Relaxed structures: FeNi2GeO6

One point defect at a time was put into FeNi2GeO6: Fe vacancy; Ge vacancy; Ge interstitial. The perfect cell has 40 atoms. Its lattice was held, and the atoms relaxed.

FeNi2GeO6 (R3), spin-polarized, relaxed in r2SCAN:
{"group": "R3", "cell": {"a": 4.941, "c": 13.511}, "sites": [["Fe", "3a", 0, 0, 0.7963], ["Ge", "3a", 0, 0, 0.3046], ["Ni", "3a", 0, 0, 0.5058], ["Ni", "3a", 0, 0, 0.9987], ["O", "9b", 0.0127, 0.3643, 0.5734], ["O", "9b", 0.0362, 0.6693, 0.067]]}

FeNi2GeO6 (R3), spin-polarized, relaxed in PBEsol (doubtful):
{"group": "R3", "cell": {"a": 4.896, "c": 13.593}, "sites": [["Fe", "3a", 0, 0, 0.7981], ["Ge", "3a", 0, 0, 0.3092], ["Ni", "3a", 0, 0, 0.5102], ["Ni", "3a", 0, 0, 0.9996], ["O", "9b", 0.0141, 0.3157, 0.9104], ["O", "9b", 0.0351, 0.6785, 0.0691]]}

A neutral Fe vacancy in FeNi2GeO6 (R3), 40-atom cell, spin-polarized, relaxed in r2SCAN:
{"group": "R3", "cell": {"a": 9.883, "c": 13.511}, "sites": [["Fe", "9b", 0.1662, 0.828, 0.538], ["Ge", "3a", 0, 0, 0.6937], ["Ge", "9b", 0.1679, 0.3361, 0.0251], ["Ni", "3a", 0, 0, 0.008], ["Ni", "3a", 0, 0, 0.4905], ["Ni", "9b", 0.0002, 0.4956, 0.0013], ["Ni", "9b", 0.1736, 0.3489, 0.8246], ["O", "9b", 0.0072, 0.3506, 0.0935], ["O", "9b", 0.0106, 0.8257, 0.4247], ["O", "9b", 0.0111, 0.1696, 0.9347], ["O", "9b", 0.0135, 0.8505, 0.0853], ["O", "9b", 0.0217, 0.6763, 0.9285], ["O", "9b", 0.1506, 0.4696, 0.9363], ["O", "9b", 0.1514, 0.0014, 0.5989], ["O", "9b", 0.1724, 0.6823, 0.4225]]}

A neutral Fe vacancy in FeNi2GeO6 (R3), 40-atom cell, spin-polarized, relaxed in PBEsol:
{"group": "R3", "cell": {"a": 9.792, "c": 13.593}, "sites": [["Fe", "9b", 0.0037, 0.5028, 0.796], ["Ge", "3a", 0, 0, 0.3058], ["Ge", "9b", 0.0018, 0.5013, 0.3085], ["Ni", "3a", 0, 0, 0.5097], ["Ni", "3a", 0, 0, 0.9915], ["Ni", "9b", 0.013, 0.5056, 0.507], ["Ni", "9b", 0.1631, 0.3335, 0.3324], ["O", "9b", 0.0049, 0.1544, 0.4009], ["O", "9b", 0.0066, 0.6855, 0.7383], ["O", "9b", 0.0134, 0.8359, 0.2436], ["O", "9b", 0.015, 0.1954, 0.7316], ["O", "9b", 0.0158, 0.3387, 0.2398], ["O", "9b", 0.1624, 0.6801, 0.243], ["O", "9b", 0.1624, 0.1527, 0.9132], ["O", "9b", 0.1707, 0.0132, 0.0658]]}

A neutral Ge vacancy in FeNi2GeO6 (R3), 40-atom cell, spin-polarized, relaxed in r2SCAN:
{"group": "R3", "cell": {"a": 9.883, "c": 13.511}, "sites": [["Fe", "3a", 0, 0, 0.1993], ["Fe", "9b", 0.1651, 0.8299, 0.5306], ["Ge", "9b", 0.1677, 0.3373, 0.0275], ["Ni", "3a", 0, 0, 0.508], ["Ni", "3a", 0, 0, 0.9948], ["Ni", "9b", 0.1641, 0.8291, 0.8247], ["Ni", "9b", 0.1673, 0.3413, 0.3337], ["O", "9b", 0.0014, 0.3453, 0.0863], ["O", "9b", 0.0033, 0.8331, 0.4324], ["O", "9b", 0.0102, 0.1641, 0.5866], ["O", "9b", 0.0157, 0.8511, 0.0925], ["O", "9b", 0.0168, 0.187, 0.9276], ["O", "9b", 0.018, 0.678, 0.9372], ["O", "9b", 0.1609, 0.6958, 0.4354], ["O", "9b", 0.1626, 0.4846, 0.9327]]}

A neutral Ge vacancy in FeNi2GeO6 (R3), 40-atom cell, spin-polarized, relaxed in PBEsol (doubtful):
{"group": "R3", "cell": {"a": 9.792, "c": 13.593}, "sites": [["Fe", "3a", 0, 0, 0.7984], ["Fe", "9b", 0.0028, 0.5025, 0.8085], ["Ge", "9b", 0.0055, 0.4986, 0.3013], ["Ni", "3a", 0, 0, 0.0052], ["Ni", "3a", 0, 0, 0.4908], ["Ni", "9b", 0.001, 0.5081, 0.5018], ["Ni", "9b", 0.0222, 0.5116, 0.004], ["O", "9b", 0.0064, 0.3524, 0.9068], ["O", "9b", 0.0122, 0.6756, 0.7355], ["O", "9b", 0.018, 0.8243, 0.2285], ["O", "9b", 0.0195, 0.1891, 0.736], ["O", "9b", 0.1605, 0.1483, 0.9089], ["O", "9b", 0.1614, 0.4862, 0.7387], ["O", "9b", 0.1674, 0.6756, 0.2356], ["O", "9b", 0.1676, 0.0137, 0.415]]}

A neutral Ge interstitial in FeNi2GeO6 (R3), 40-atom cell, spin-polarized, relaxed in r2SCAN:
41
Lattice="-4.9286 2.7517 4.5803 -4.9537 -2.8348 -4.5018 0.0837 -5.7646 4.4277" pbc="T T T"
Ni -2.493 -1.444 -2.088
Fe -4.985 -2.883 -1.636
O -5.649 -4.525 -0.953
O -6.023 -1.471 -0.896
O -3.28 -2.697 -0.808
Ni -2.472 -4.304 -0.059
Ni -4.956 -0.069 0.011
Ge -0.1 -0.055 -0.005
Ge -4.955 -5.736 0.303
Ge -7.447 -1.552 0.372
Ge -2.54 -1.502 0.513
O -4.217 -7.277 1.141
O -6.553 -5.719 1.163
O -6.704 -2.958 1.207
O -4.039 -4.509 1.27
O -1.803 -2.952 1.314
O -9.07 -1.347 1.277
O -6.618 -0.163 1.294
O -1.495 -0.161 1.293
O -4.111 -1.357 1.361
Ni -4.958 -2.959 2.139
Fe -7.39 -4.376 2.311
Fe -2.515 -4.387 2.644
Fe -4.952 -0.138 2.724
O -8.234 -5.912 3.613
O -5.752 -4.274 3.566
O -0.717 -4.334 3.572
O -8.383 -3.051 3.616
O -3.489 -3.036 3.566
O -5.658 -1.683 3.619
O -3.257 0.112 3.595
O -3.078 -5.932 3.665
O -5.882 1.295 3.769
Ni -2.493 -1.541 4.32
Ni -7.388 -4.421 4.633
Ge -4.895 -2.988 4.836
O -4.039 -1.639 5.712
O -4.247 -4.429 5.763
O -6.526 -2.968 5.762
Ni -2.447 -4.419 6.561
Ni -4.924 -0.159 6.645

A neutral Ge interstitial in FeNi2GeO6 (R3), 40-atom cell, spin-polarized, relaxed in PBEsol (doubtful):
41
Lattice="-4.8827 2.7255 4.6066 -4.9087 -2.8078 -4.5289 0.0834 -5.7124 4.4554" pbc="T T T"
Ni -2.48 -1.45 -2.083
Fe -4.927 -2.835 -1.658
O -5.622 -4.49 -0.976
O -5.941 -1.39 -0.914
O -3.21 -2.719 -0.815
Ni -2.456 -4.279 -0.012
Ni -4.912 -0.062 0.046
Ge -0.096 -0.054 0.006
Ge -4.933 -5.68 0.294
Ge -7.366 -1.535 0.364
Ge -2.514 -1.5 0.515
O -4.154 -7.205 1.141
O -6.529 -5.69 1.167
O -6.588 -2.94 1.183
O -4.005 -4.421 1.253
O -1.757 -2.95 1.318
O -8.979 -1.353 1.291
O -4.114 -1.37 1.348
O -6.541 -0.126 1.302
O -1.496 -0.146 1.305
Ni -4.921 -2.948 2.188
Fe -7.323 -4.318 2.313
Fe -2.481 -4.359 2.657
Fe -4.932 -0.153 2.738
O -8.136 -5.854 3.633
O -5.695 -4.252 3.609
O -0.706 -4.29 3.586
O -8.291 -3.014 3.639
O -3.467 -2.971 3.569
O -5.675 -1.692 3.637
O -3.199 0.103 3.591
O -3.091 -5.904 3.681
O -5.828 1.277 3.79
Ni -2.468 -1.52 4.359
Ni -7.324 -4.375 4.67
Ge -4.844 -2.952 4.867
O -4.021 -1.584 5.738
O -4.163 -4.416 5.773
O -6.5 -2.959 5.794
Ni -2.417 -4.372 6.637
Ni -4.868 -0.143 6.716
